Orthorhombic InBAl2Sb2AsP from first principles

InBAl2Sb2AsP was derived from InGaAl2Sb4 (Pmm2; itself made from InAlSb2 by substitution) by replacing Ga by B, then replacing 50% of the Sb by P in an ordered pattern, then making a 1 + 1 superlattice of P and As (010) planes (on the ordered crystal's own axes).

Method
The geometry is from PBEsol (VASP, 520 eV cutoff) under symmetry constraints. Single-point runs followed with LAK (VASP). Values from the machine-learned potential MACE-MPA-0 follow a separate relaxation.

Computing times, on virtual CPUs of a shared server
Method | k-points | One run
PBEsol (VASP) | 9×7×5 | 3.4 min on 1 CPU
LAK (VASP) | 9×7×5 | 5.6 min on 2 CPUs
MACE-MPA-0 | n/a | under 1 s on 1 CPU
One run is the wall time to compute the 8-atom cell from scratch, at fixed geometry with those k-points, plus any analysis of its bands, orbitals and charges, which differs between methods.

The density of states is a broadened average over interpolated bands, and can be 20% or more from the value at the Fermi level itself. The formation energy's elemental references include orthorhombic P.

Structure
Orthorhombic, Pmm2 (No. 25), with a = 4.013 Å, b = 8.156 Å, c = 5.783 Å
Al 2g (0, 0.236, 0.973)
B 1c (1/2, 0, 0.502)
In 1d (1/2, 1/2, 0.532)
Sb 2h (1/2, 0.220, 0.263)
As 1a (0, 0, 0.695)
P 1b (0, 1/2, 0.799)

Stability
At 0 K, MACE-MPA-0 finds no imaginary vibration in a supercell of 32 atoms.

Properties
Property | Method and value
Band gap (eV) | PBEsol gives 0.00, LAK gives 0.26
Formation energy (eV/atom) | PBEsol gives 0.018, MACE-MPA-0 gives −0.008
Volume per atom (Å³) | PBEsol gives 23.66, MACE-MPA-0 gives 24.18
Bulk modulus (GPa) | MACE-MPA-0 gives 63
Density of states within 0.4 eV of E_F (states/eV per atom) | PBEsol gives 0.07

It has no band gap in PBEsol.